Relaxed structures from a DFT study of interstitial Co in GaN (P63mc)

They can include metastable forms and reference structures, such as a clean host or a free molecule. Learned potentials proposed many of the starting structures, and made any amorphous part.

A periodic cell (CoGa36N36, charge +3), relaxed in r2SCAN:
73
Lattice="9.5516 0 0 4.7758 8.2719 0 0 0 10.3689" pbc="T T T"
Ga 6.36 1.849 0.036
Ga 3.208 1.851 0.036
Ga 4.783 4.582 0.036
Ga 7.954 4.589 0.001
Co 4.778 8.268 0.794
N 9.558 1.73 1.891
N 7.954 4.589 1.944
N 11.156 4.586 1.942
N 6.28 7.409 1.892
N 9.553 7.363 1.942
N 12.826 7.403 1.885
N 3.2 1.845 1.97
N 6.358 1.845 1.97
N 4.779 4.58 1.97
Ga 4.778 0.932 2.628
Ga 3.199 3.668 2.629
Ga 6.359 3.669 2.629
Ga 9.552 3.696 2.593
Ga 7.98 6.419 2.593
Ga 11.121 6.417 2.594
Ga 1.663 0.959 2.676
Ga 7.893 0.957 2.675
Ga 4.777 6.354 2.676
N 9.558 3.659 4.518
N 7.95 6.445 4.519
N 11.164 6.444 4.518
N 1.601 0.923 4.586
N 4.783 0.934 4.565
N 7.964 0.923 4.585
N 3.202 3.673 4.565
N 6.364 3.673 4.566
N 4.782 6.433 4.586
Ga 3.197 1.845 5.225
Ga 6.368 1.844 5.226
Ga 9.558 1.838 5.208
Ga 4.783 4.591 5.226
Ga 7.955 4.591 5.154
Ga 11.162 4.59 5.154
Ga 6.372 7.356 5.208
Ga 9.557 7.37 5.154
Ga 12.743 7.356 5.208
N 7.954 4.588 7.098
N 11.153 4.586 7.097
N 9.552 7.359 7.097
N 3.18 1.831 7.185
N 6.378 1.831 7.186
N 9.555 1.839 7.169
N 4.778 4.603 7.186
N 6.374 7.348 7.17
N 12.733 7.347 7.171
Ga 9.553 3.707 7.703
Ga 7.991 6.413 7.702
Ga 11.114 6.412 7.7
Ga 1.587 0.912 7.773
Ga 4.779 0.91 7.781
Ga 7.971 0.912 7.773
Ga 3.181 3.677 7.781
Ga 6.375 3.677 7.782
Ga 4.778 6.442 7.773
N 4.784 0.914 9.74
N 3.186 3.681 9.741
N 6.378 3.679 9.742
N 9.556 3.786 9.663
N 8.059 6.377 9.662
N 11.055 6.379 9.659
N 1.542 0.886 9.817
N 8.027 0.881 9.818
N 4.779 6.51 9.821
Ga 9.56 2.065 10.249
Ga 6.574 7.244 10.247
Ga 12.542 7.24 10.24
Ga 11.16 4.591 10.367
Ga 9.558 7.365 10.366

A periodic cell (CoGa36N36, charge +3, atomic moments summing to 2 μB), relaxed in r2SCAN:
73
Lattice="9.5516 0 0 4.7758 8.2719 0 0 0 10.3689" pbc="T T T"
Ga 3.191 1.838 0.026
Ga 6.349 1.843 0.015
Ga 4.775 4.564 0.014
Ga 7.952 4.59 -0.001
Co 0.066 0.044 0.976
N 9.542 1.801 1.923
N 7.959 4.595 1.943
N 11.165 4.6 1.942
N 6.323 7.367 1.919
N 9.568 7.367 1.942
N 12.845 7.415 1.914
N 3.199 1.844 1.965
N 6.351 1.846 1.959
N 4.777 4.571 1.957
Ga 4.777 0.931 2.623
Ga 3.196 3.669 2.622
Ga 6.364 3.672 2.612
Ga 9.558 3.711 2.598
Ga 7.995 6.418 2.596
Ga 11.127 6.421 2.599
Ga 1.685 0.973 2.695
Ga 7.878 0.986 2.696
Ga 4.792 6.324 2.694
N 6.369 3.675 4.549
N 9.561 3.674 4.526
N 7.961 6.444 4.524
N 11.168 6.446 4.52
N 1.594 0.92 4.59
N 4.778 0.933 4.56
N 7.96 0.93 4.596
N 3.196 3.669 4.559
N 4.786 6.425 4.595
Ga 3.196 1.845 5.225
Ga 6.357 1.852 5.22
Ga 9.556 1.851 5.211
Ga 4.783 4.575 5.218
Ga 7.955 4.592 5.158
Ga 11.165 4.595 5.164
Ga 6.379 7.351 5.211
Ga 9.564 7.371 5.163
Ga 12.745 7.358 5.208
N 7.948 4.587 7.1
N 11.153 4.593 7.105
N 9.557 7.356 7.105
N 3.169 1.824 7.181
N 6.361 1.835 7.167
N 9.547 1.844 7.169
N 4.772 4.581 7.163
N 6.372 7.34 7.168
N 12.734 7.347 7.156
Ga 9.552 3.713 7.706
Ga 7.993 6.41 7.708
Ga 11.126 6.419 7.722
Ga 1.575 0.905 7.766
Ga 4.771 0.909 7.781
Ga 7.95 0.914 7.755
Ga 3.176 3.671 7.78
Ga 6.37 3.673 7.779
Ga 4.769 6.416 7.752
N 4.768 0.915 9.736
N 3.177 3.663 9.736
N 6.378 3.674 9.736
N 9.558 3.785 9.668
N 8.053 6.384 9.67
N 11.094 6.402 9.683
N 1.534 0.882 9.83
N 7.982 0.907 9.76
N 4.78 6.437 9.751
Ga 9.518 2.039 10.199
Ga 6.515 7.216 10.2
Ga 12.615 7.271 10.241
Ga 11.165 4.599 10.364
Ga 9.566 7.365 10.362

A periodic cell (CoGa36N36, charge +3, atomic moments summing to 3.7 μB), relaxed in r2SCAN:
73
Lattice="9.5516 0 0 4.7758 8.2719 0 0 0 10.3689" pbc="T T T"
Ga 4.782 4.582 0.003
Co 9.557 0.122 1.187
N 3.206 1.848 1.947
N 6.348 1.849 1.947
N 9.557 1.806 1.938
N 4.779 4.569 1.95
N 7.953 4.588 1.941
N 11.155 4.586 1.939
N 6.329 7.367 1.928
N 9.554 7.356 1.941
N 12.779 7.363 1.926
Ga 4.777 0.914 2.611
Ga 3.192 3.675 2.612
Ga 6.364 3.675 2.614
Ga 9.552 3.726 2.603
Ga 7.987 6.413 2.596
Ga 11.117 6.412 2.598
Ga 7.804 0.949 2.73
Ga 1.748 0.952 2.73
Ga 4.778 6.31 2.703
N 4.782 0.923 4.546
N 3.196 3.673 4.548
N 6.369 3.673 4.55
N 9.558 3.669 4.529
N 7.96 6.438 4.526
N 11.157 6.439 4.526
N 1.604 0.919 4.604
N 7.96 0.92 4.604
N 4.783 6.425 4.595
Ga 3.217 1.854 5.221
Ga 6.349 1.854 5.223
Ga 9.558 1.852 5.211
Ga 4.783 4.574 5.219
Ga 7.956 4.593 5.168
Ga 11.161 4.593 5.167
Ga 6.383 7.336 5.212
Ga 12.735 7.337 5.212
Ga 9.558 7.361 5.171
N 7.952 4.591 7.109
N 11.155 4.591 7.108
N 9.553 7.356 7.113
N 3.19 1.836 7.159
N 6.364 1.837 7.162
N 9.553 1.841 7.162
N 4.778 4.588 7.161
N 6.374 7.343 7.156
N 12.734 7.344 7.156
Ga 1.604 0.911 7.738
Ga 7.951 0.912 7.74
Ga 9.553 3.712 7.708
Ga 7.985 6.418 7.729
Ga 11.123 6.418 7.728
Ga 4.777 0.909 7.78
Ga 3.183 3.676 7.778
Ga 6.372 3.676 7.779
Ga 4.778 6.424 7.753
N 1.595 0.909 9.744
N 4.783 0.915 9.734
N 7.972 0.91 9.747
N 3.187 3.678 9.732
N 6.376 3.678 9.734
N 9.556 3.762 9.678
N 4.783 6.449 9.748
N 8.022 6.401 9.688
N 11.098 6.404 9.687
Ga 9.56 1.972 10.095
Ga 6.482 7.282 10.221
Ga 12.635 7.282 10.224
Ga 3.207 1.848 10.366
Ga 6.357 1.848 10.367
Ga 7.952 4.594 10.363
Ga 11.163 4.596 10.359
Ga 9.559 7.361 10.361

A periodic cell (CoGa36N36, charge +1, atomic moments summing to 1.9 μB), relaxed in r2SCAN:
73
Lattice="9.5516 0 0 4.7758 8.2719 0 0 0 10.3689" pbc="T T T"
Ga 7.95 4.591 0
Ga 11.14 4.59 -0.001
Co 14.307 8.265 1.37
N 3.195 1.843 1.948
N 6.334 1.844 1.949
N 9.541 1.893 1.937
N 4.765 4.56 1.949
N 11.133 4.587 1.949
N 6.407 7.315 1.941
N 9.54 7.346 1.949
N 12.671 7.312 1.942
N 7.947 4.587 1.951
Ga 4.764 0.908 2.595
Ga 3.168 3.67 2.596
Ga 6.359 3.67 2.598
Ga 9.54 3.702 2.606
Ga 7.977 6.409 2.605
Ga 11.103 6.409 2.606
Ga 1.674 0.965 2.678
Ga 7.852 0.967 2.684
Ga 4.765 6.316 2.682
N 4.769 0.916 4.543
N 3.178 3.672 4.543
N 6.361 3.672 4.545
N 9.545 3.675 4.548
N 7.955 6.429 4.547
N 11.136 6.429 4.548
N 1.592 0.919 4.583
N 7.944 0.921 4.586
N 4.769 6.42 4.585
Ga 3.193 1.844 5.204
Ga 6.342 1.845 5.207
Ga 9.545 1.846 5.197
Ga 4.769 4.571 5.207
Ga 7.95 4.59 5.185
Ga 11.142 4.59 5.185
Ga 6.37 7.344 5.197
Ga 12.72 7.344 5.198
Ga 9.545 7.355 5.184
N 3.179 1.834 7.143
N 6.349 1.834 7.145
N 9.54 1.833 7.142
N 4.764 4.579 7.145
N 7.943 4.585 7.128
N 11.137 4.583 7.128
N 6.358 7.343 7.141
N 12.72 7.343 7.143
N 9.539 7.351 7.127
Ga 1.587 0.915 7.756
Ga 4.763 0.91 7.783
Ga 7.942 0.915 7.757
Ga 3.171 3.668 7.784
Ga 6.357 3.669 7.784
Ga 9.54 3.682 7.751
Ga 4.764 6.418 7.757
Ga 7.96 6.42 7.751
Ga 11.119 6.418 7.75
N 1.596 0.922 9.715
N 4.77 0.913 9.734
N 7.943 0.922 9.717
N 3.176 3.674 9.735
N 6.363 3.674 9.735
N 9.544 3.716 9.699
N 4.769 6.418 9.718
N 7.988 6.409 9.699
N 11.1 6.409 9.698
Ga 9.547 1.912 10.271
Ga 6.427 7.313 10.273
Ga 12.66 7.31 10.269
Ga 3.183 1.837 10.365
Ga 6.357 1.838 10.365
Ga 4.77 4.587 10.366
Ga 9.545 7.353 10.367

A periodic cell (CoGa36N36, charge -1), relaxed in r2SCAN:
73
Lattice="9.5516 0 0 4.7758 8.2719 0 0 0 10.3689" pbc="T T T"
Co 9.528 0.061 1.646
N 3.212 1.846 1.936
N 6.328 1.855 1.932
N 4.781 4.555 1.936
N 7.969 4.594 1.943
N 11.148 4.595 1.941
N 6.45 7.23 1.948
N 9.557 7.352 1.941
N 9.547 1.988 1.956
N 12.664 7.234 1.958
Ga 4.776 0.908 2.576
Ga 1.678 0.958 2.643
Ga 7.861 0.978 2.648
Ga 3.179 3.678 2.572
Ga 6.382 3.682 2.574
Ga 9.559 3.721 2.598
Ga 7.996 6.41 2.59
Ga 11.121 6.412 2.591
Ga 4.787 6.334 2.654
N 4.782 0.918 4.531
N 3.189 3.679 4.53
N 6.376 3.679 4.532
N 7.979 6.428 4.545
N 11.14 6.429 4.546
N 1.625 0.93 4.577
N 7.938 0.935 4.582
N 9.558 3.694 4.551
N 4.785 6.41 4.584
Ga 9.559 1.847 5.15
Ga 3.209 1.851 5.19
Ga 6.353 1.852 5.193
Ga 4.782 4.575 5.191
Ga 7.964 4.597 5.188
Ga 11.153 4.598 5.188
Ga 6.384 7.349 5.161
Ga 9.559 7.355 5.187
Ga 12.736 7.351 5.157
N 3.202 1.846 7.123
N 6.351 1.847 7.125
N 9.554 1.839 7.097
N 4.778 4.573 7.124
N 7.958 4.592 7.133
N 11.151 4.592 7.134
N 6.375 7.346 7.104
N 12.734 7.346 7.102
N 9.554 7.354 7.133
Ga 1.6 0.92 7.726
Ga 7.955 0.92 7.723
Ga 4.778 6.423 7.728
Ga 4.777 0.918 7.782
Ga 3.187 3.673 7.783
Ga 6.37 3.675 7.784
Ga 9.554 3.667 7.768
Ga 7.958 6.435 7.774
Ga 11.151 6.435 7.773
N 1.634 0.941 9.645
N 7.932 0.942 9.642
N 4.784 6.394 9.647
N 4.782 0.921 9.726
N 3.191 3.679 9.727
N 6.376 3.679 9.727
N 9.56 3.676 9.707
N 7.962 6.44 9.713
N 11.155 6.44 9.713
Ga 3.184 1.836 10.349
Ga 6.381 1.837 10.347
Ga 9.558 1.809 10.349
Ga 12.779 7.374 10.348
Ga 4.783 4.604 10.353
Ga 7.973 4.602 10.36
Ga 11.146 4.601 10.36
Ga 6.336 7.376 10.353
Ga 9.558 7.351 10.358

A periodic cell (CoGa36N36, atomic moments summing to 1 μB), relaxed in r2SCAN:
73
Lattice="9.5516 0 0 4.7758 8.2719 0 0 0 10.3689" pbc="T T T"
Co 9.546 0.187 1.618
N 3.201 1.832 1.948
N 6.324 1.833 1.946
N 9.52 1.994 1.884
N 4.764 4.551 1.943
N 7.945 4.588 1.944
N 11.137 4.588 1.943
N 6.398 7.249 1.931
N 9.54 7.339 1.946
N 12.688 7.257 1.935
Ga 4.763 0.898 2.588
Ga 3.167 3.667 2.582
Ga 6.362 3.667 2.582
Ga 9.54 3.724 2.598
Ga 7.968 6.403 2.591
Ga 11.114 6.405 2.59
Ga 1.715 0.935 2.714
Ga 7.813 0.937 2.709
Ga 4.767 6.333 2.653
N 4.769 0.912 4.539
N 3.178 3.671 4.535
N 6.361 3.671 4.535
N 9.546 3.679 4.547
N 7.958 6.427 4.542
N 11.135 6.427 4.54
N 1.612 0.922 4.616
N 7.927 0.923 4.613
N 4.771 6.413 4.576
Ga 3.205 1.849 5.211
Ga 6.334 1.849 5.211
Ga 9.545 1.844 5.183
Ga 4.769 4.572 5.195
Ga 7.949 4.591 5.184
Ga 11.143 4.591 5.183
Ga 6.369 7.336 5.192
Ga 9.546 7.348 5.185
Ga 12.723 7.337 5.19
N 3.186 1.836 7.141
N 6.34 1.836 7.142
N 9.539 1.833 7.127
N 4.764 4.569 7.131
N 7.94 4.586 7.127
N 11.14 4.587 7.127
N 6.357 7.337 7.129
N 9.539 7.346 7.131
N 12.721 7.336 7.127
Ga 1.588 0.91 7.743
Ga 7.939 0.909 7.742
Ga 4.763 6.41 7.748
Ga 4.763 0.908 7.79
Ga 3.172 3.667 7.786
Ga 6.356 3.668 7.786
Ga 9.54 3.678 7.752
Ga 7.949 6.422 7.77
Ga 11.129 6.423 7.769
N 1.607 0.921 9.676
N 4.769 0.912 9.736
N 7.929 0.92 9.674
N 3.175 3.666 9.733
N 6.364 3.666 9.733
N 9.544 3.708 9.689
N 4.769 6.385 9.676
N 7.956 6.429 9.713
N 11.134 6.43 9.713
Ga 9.542 1.869 10.269
Ga 6.345 7.34 10.324
Ga 12.745 7.34 10.322
Ga 3.171 1.826 10.358
Ga 6.366 1.826 10.358
Ga 4.77 4.582 10.36
Ga 7.952 4.597 10.361
Ga 11.138 4.596 10.36
Ga 9.545 7.345 10.361

A periodic cell (CoGa36N36, charge +2, atomic moments summing to 1 μB), relaxed in r2SCAN:
73
Lattice="9.5516 0 0 4.7758 8.2719 0 0 0 10.3689" pbc="T T T"
Ga 3.175 1.827 0.033
Ga 6.346 1.839 0.02
Ga 4.77 4.561 0.016
Ga 7.952 4.59 0.006
Ga 11.159 4.596 0.004
Ga 9.561 7.362 0.002
Co 0.023 0.013 0.833
N 9.557 1.846 1.94
N 7.963 4.601 1.95
N 11.167 4.612 1.949
N 6.359 7.362 1.931
N 9.575 7.365 1.948
N 12.839 7.411 1.896
N 3.196 1.843 1.969
N 6.359 1.847 1.962
N 4.781 4.577 1.96
Ga 4.779 0.932 2.62
Ga 3.196 3.671 2.619
Ga 6.37 3.675 2.613
Ga 9.563 3.712 2.609
Ga 7.991 6.43 2.603
Ga 11.159 6.443 2.591
Ga 1.646 0.955 2.658
Ga 7.919 0.983 2.659
Ga 4.806 6.36 2.66
N 9.564 3.682 4.543
N 7.968 6.444 4.537
N 11.174 6.451 4.524
N 1.596 0.922 4.576
N 4.779 0.934 4.561
N 7.967 0.931 4.578
N 3.197 3.67 4.56
N 6.374 3.677 4.553
N 4.789 6.43 4.578
Ga 3.188 1.84 5.22
Ga 6.366 1.848 5.21
Ga 9.562 1.85 5.204
Ga 4.785 4.583 5.208
Ga 7.961 4.597 5.167
Ga 11.165 4.602 5.164
Ga 6.381 7.356 5.202
Ga 9.567 7.368 5.162
Ga 12.754 7.363 5.201
N 7.948 4.585 7.111
N 11.152 4.589 7.108
N 9.554 7.355 7.107
N 3.16 1.819 7.182
N 6.361 1.831 7.163
N 9.547 1.84 7.165
N 4.771 4.578 7.158
N 6.369 7.341 7.162
N 12.736 7.348 7.158
Ga 9.551 3.703 7.715
Ga 7.984 6.415 7.715
Ga 11.124 6.418 7.715
Ga 1.565 0.899 7.795
Ga 4.767 0.909 7.78
Ga 7.954 0.917 7.771
Ga 3.175 3.666 7.781
Ga 6.368 3.67 7.781
Ga 4.775 6.414 7.761
N 4.76 0.912 9.737
N 3.17 3.657 9.738
N 6.375 3.671 9.738
N 9.555 3.781 9.671
N 8.05 6.382 9.671
N 11.079 6.393 9.673
N 1.513 0.869 9.835
N 7.974 0.91 9.768
N 4.78 6.423 9.751
Ga 12.599 7.256 10.228
Ga 9.512 2.057 10.284
Ga 6.527 7.201 10.271

A periodic cell (CoGa36N36, charge +2, atomic moments summing to 2.9 μB), relaxed in r2SCAN:
73
Lattice="9.5516 0 0 4.7758 8.2719 0 0 0 10.3689" pbc="T T T"
Ga 3.207 1.849 0.006
Ga 6.366 1.845 0.007
Ga 4.783 4.587 0.006
Ga 7.955 4.591 0
Ga 11.157 4.593 -0.001
Co 0.018 0.009 1.072
N 9.552 1.808 1.946
N 7.956 4.59 1.945
N 11.149 4.588 1.945
N 6.344 7.364 1.945
N 9.551 7.356 1.945
N 3.202 1.845 1.954
N 6.351 1.847 1.954
N 4.777 4.571 1.953
N 12.751 7.359 1.951
Ga 4.778 0.92 2.607
Ga 3.188 3.673 2.608
Ga 6.366 3.672 2.608
Ga 9.552 3.694 2.593
Ga 7.978 6.42 2.593
Ga 11.123 6.419 2.6
Ga 1.69 0.973 2.699
Ga 7.865 0.966 2.693
Ga 4.772 6.324 2.693
N 4.783 0.926 4.548
N 3.195 3.676 4.549
N 6.369 3.675 4.549
N 9.557 3.671 4.529
N 7.959 6.439 4.53
N 11.153 6.437 4.535
N 1.606 0.925 4.598
N 7.959 0.924 4.595
N 4.782 6.427 4.594
Ga 6.358 1.85 5.214
Ga 9.556 1.849 5.203
Ga 3.21 1.851 5.214
Ga 4.783 4.579 5.214
Ga 7.96 4.594 5.164
Ga 11.155 4.593 5.167
Ga 6.381 7.349 5.204
Ga 12.733 7.349 5.203
Ga 9.556 7.362 5.167
N 7.954 4.589 7.109
N 11.153 4.588 7.112
N 9.553 7.358 7.112
N 3.191 1.839 7.157
N 6.368 1.837 7.159
N 9.553 1.841 7.155
N 4.778 4.59 7.16
N 6.373 7.347 7.155
N 12.732 7.347 7.154
Ga 1.6 0.921 7.75
Ga 9.553 3.701 7.721
Ga 7.985 6.417 7.721
Ga 11.124 6.419 7.724
Ga 4.779 0.913 7.78
Ga 7.958 0.916 7.757
Ga 3.183 3.677 7.78
Ga 6.373 3.675 7.779
Ga 4.775 6.428 7.757
N 1.6 0.922 9.738
N 4.786 0.917 9.735
N 7.982 0.91 9.75
N 3.188 3.683 9.735
N 6.377 3.679 9.734
N 9.556 3.756 9.681
N 8.032 6.394 9.681
N 11.087 6.399 9.682
N 4.782 6.453 9.75
Ga 9.566 1.987 10.211
Ga 6.505 7.288 10.213
Ga 12.61 7.278 10.246
Ga 9.558 7.363 10.367

A periodic cell (CoGa36N36, charge +2, atomic moments summing to 2.9 μB), relaxed in r2SCAN:
73
Lattice="9.5516 0 0 4.7758 8.2719 0 0 0 10.3689" pbc="T T T"
Ga 6.372 1.845 0.007
Ga 9.552 7.354 0.006
Ga 12.743 7.355 0.006
N 4.846 4.636 1.896
N 7.897 4.633 1.901
N 6.369 7.279 1.9
N 3.177 1.839 1.964
N 6.369 1.84 1.96
N 9.562 1.845 1.974
N 11.142 4.585 1.966
N 9.55 7.351 1.96
N 12.738 7.352 1.959
Ga 3.313 3.749 2.404
Ga 1.59 0.773 2.454
Ga 9.424 3.75 2.462
Ga 4.787 0.913 2.599
Ga 7.949 0.913 2.603
Ga 6.369 3.666 2.591
Ga 4.767 6.44 2.59
Ga 7.967 6.438 2.59
Ga 11.145 6.445 2.599
Co 1.622 2.768 3.661
N 1.594 0.945 4.535
N 4.794 0.913 4.547
N 7.946 0.913 4.55
N 3.163 3.667 4.542
N 6.369 3.676 4.537
N 9.571 3.672 4.534
N 4.774 6.438 4.536
N 7.965 6.439 4.535
N 11.146 6.456 4.547
Ga 6.371 1.84 5.199
Ga 4.788 4.605 5.182
Ga 7.949 4.607 5.184
Ga 6.37 7.342 5.182
Ga 9.556 7.356 5.196
Ga 12.736 7.357 5.199
Ga 3.283 1.79 5.29
Ga 9.463 1.79 5.28
Ga 11.143 4.707 5.288
N 6.367 1.83 7.142
N 4.769 4.592 7.121
N 7.962 4.592 7.121
N 6.366 7.359 7.12
N 9.555 7.355 7.139
N 12.728 7.356 7.142
N 3.189 1.832 7.189
N 9.543 1.834 7.182
N 11.14 4.604 7.188
Ga 1.588 0.908 7.794
Ga 4.792 0.908 7.812
Ga 7.944 0.91 7.812
Ga 3.191 3.682 7.793
Ga 6.366 3.669 7.757
Ga 9.54 3.68 7.793
Ga 4.769 6.437 7.754
Ga 7.963 6.436 7.756
Ga 11.141 6.454 7.812
N 1.595 0.918 9.745
N 3.192 3.683 9.748
N 6.374 3.67 9.702
N 9.551 3.681 9.743
N 4.772 6.444 9.7
N 7.972 6.442 9.702
N 4.784 0.92 9.753
N 7.962 0.921 9.755
N 11.147 6.442 9.754
Ga 3.191 1.836 10.344
Ga 4.807 4.616 10.305
Ga 7.942 4.612 10.311
Ga 11.143 4.604 10.344
Ga 6.372 7.331 10.31
Ga 9.553 1.842 10.354

A periodic cell (CoGa36N36, charge +1, atomic moments summing to 2 μB), relaxed in r2SCAN:
73
Lattice="9.5516 0 0 4.7758 8.2719 0 0 0 10.3689" pbc="T T T"
Ga 6.366 1.852 0.018
Ga 4.784 4.609 0.018
Ga 7.951 4.609 0.019
Ga 6.366 7.354 0.018
Ga 9.545 7.358 0.018
Ga 12.738 7.357 0.017
Co 11.13 2.758 1.163
N 3.217 1.823 1.97
N 6.361 1.843 1.967
N 9.505 1.819 1.97
N 4.789 4.61 1.968
N 7.938 4.611 1.968
N 11.142 4.644 1.968
N 6.364 7.337 1.968
N 9.546 7.357 1.968
N 12.731 7.356 1.965
Ga 4.792 0.911 2.625
Ga 7.932 0.91 2.624
Ga 6.364 3.68 2.617
Ga 4.771 6.439 2.616
Ga 7.956 6.439 2.618
Ga 11.139 6.464 2.624
Ga 1.586 0.846 2.672
Ga 3.246 3.72 2.67
Ga 9.479 3.719 2.671
N 1.591 0.924 4.589
N 4.775 0.928 4.567
N 7.958 0.927 4.566
N 3.188 3.689 4.589
N 6.367 3.687 4.563
N 9.547 3.69 4.588
N 4.777 6.443 4.563
N 7.957 6.442 4.564
N 11.142 6.444 4.565
Ga 3.188 1.846 5.209
Ga 9.545 1.846 5.208
Ga 6.366 1.852 5.197
Ga 4.787 4.612 5.215
Ga 7.947 4.612 5.216
Ga 11.143 4.612 5.208
Ga 6.367 7.35 5.217
Ga 9.546 7.359 5.198
Ga 12.739 7.358 5.196
N 6.361 1.85 7.141
N 9.539 7.354 7.142
N 12.736 7.352 7.14
N 3.18 1.842 7.161
N 9.543 1.841 7.161
N 4.776 4.603 7.161
N 7.95 4.603 7.162
N 11.138 4.603 7.16
N 6.362 7.353 7.163
Ga 1.586 0.919 7.779
Ga 4.783 0.916 7.757
Ga 7.939 0.914 7.755
Ga 3.184 3.686 7.777
Ga 6.363 3.681 7.798
Ga 9.542 3.684 7.779
Ga 4.77 6.439 7.798
Ga 7.954 6.439 7.798
Ga 11.138 6.455 7.757
N 4.822 0.898 9.708
N 7.908 0.898 9.705
N 3.193 3.69 9.745
N 6.368 3.682 9.75
N 9.544 3.689 9.75
N 11.141 6.497 9.707
N 1.591 0.921 9.75
N 4.773 6.444 9.75
N 7.96 6.444 9.751
Ga 3.282 1.794 10.286
Ga 9.448 1.788 10.28
Ga 11.146 4.715 10.286

A periodic cell (CoGa36N36, charge -1), relaxed in r2SCAN:
73
Lattice="9.5516 0 0 4.7758 8.2719 0 0 0 10.3689" pbc="T T T"
Ga 6.357 1.84 0.006
Ga 4.77 4.6 0.002
Ga 7.964 4.598 0.009
Ga 6.364 7.369 0.01
Ga 9.553 7.365 0.013
Ga 12.724 7.356 0.006
Co 1.828 2.896 1.702
N 3.204 1.594 1.914
N 9.438 1.779 1.949
N 10.966 4.744 1.927
N 6.338 1.846 1.959
N 7.934 4.603 1.958
N 4.874 4.661 1.953
N 6.35 7.335 1.958
N 12.717 7.341 1.96
N 9.55 7.361 1.961
Ga 4.774 0.903 2.61
Ga 7.902 0.897 2.594
Ga 6.39 3.674 2.599
Ga 7.96 6.444 2.58
Ga 4.773 6.467 2.599
Ga 11.121 6.459 2.61
Ga 1.54 0.854 2.655
Ga 9.47 3.679 2.654
Ga 3.382 3.804 2.718
N 7.957 6.442 4.543
N 1.578 0.912 4.595
N 4.778 0.924 4.565
N 7.944 0.921 4.551
N 3.235 3.716 4.639
N 6.376 3.683 4.554
N 9.53 3.684 4.594
N 11.14 6.449 4.565
N 4.776 6.453 4.554
Ga 3.182 1.847 5.174
Ga 6.363 1.848 5.199
Ga 9.535 1.84 5.192
Ga 4.821 4.632 5.23
Ga 7.951 4.616 5.207
Ga 11.141 4.605 5.177
Ga 6.372 7.35 5.204
Ga 9.545 7.359 5.194
Ga 12.732 7.361 5.199
N 3.174 1.838 7.122
N 6.361 1.846 7.145
N 9.532 1.834 7.133
N 7.942 4.608 7.145
N 11.132 4.6 7.125
N 6.364 7.34 7.141
N 9.538 7.354 7.141
N 12.733 7.354 7.145
N 4.795 4.614 7.156
Ga 3.187 3.686 7.742
Ga 1.579 0.915 7.754
Ga 4.764 0.924 7.777
Ga 7.949 0.92 7.795
Ga 6.367 3.679 7.806
Ga 9.537 3.677 7.757
Ga 4.772 6.442 7.806
Ga 7.953 6.438 7.804
Ga 11.134 6.434 7.779
N 1.573 0.893 9.674
N 4.773 0.925 9.713
N 7.952 0.924 9.735
N 3.217 3.705 9.66
N 6.368 3.681 9.747
N 9.514 3.688 9.678
N 4.772 6.444 9.746
N 7.956 6.441 9.748
N 11.138 6.441 9.716
Ga 3.155 1.85 10.346
Ga 9.571 1.858 10.367
Ga 11.135 4.578 10.352
